Relaxed structures: Sr2TiSnO6

In Sr2TiSnO6, a fraction x of the Sr atoms was replaced by Ba. Every composition used one cell of 10 atoms with 2 of these sites, and the atoms and the lattice relaxed.

BaSrTiSnO6 (I-4), relaxed in PBEsol (VASP):
{"group": "I-4", "cell": {"a": 5.676, "c": 8.063}, "sites": [["Ba", "2c", 0, 0.5, 0.25], ["O", "4e", 0, 0, 0.2563], ["O", "8g", 0.2235, 0.7362, 0.5063], ["Sn", "2a", 0, 0, 0], ["Sr", "2d", 0, 0.5, 0.75], ["Ti", "2b", 0, 0, 0.5]]}
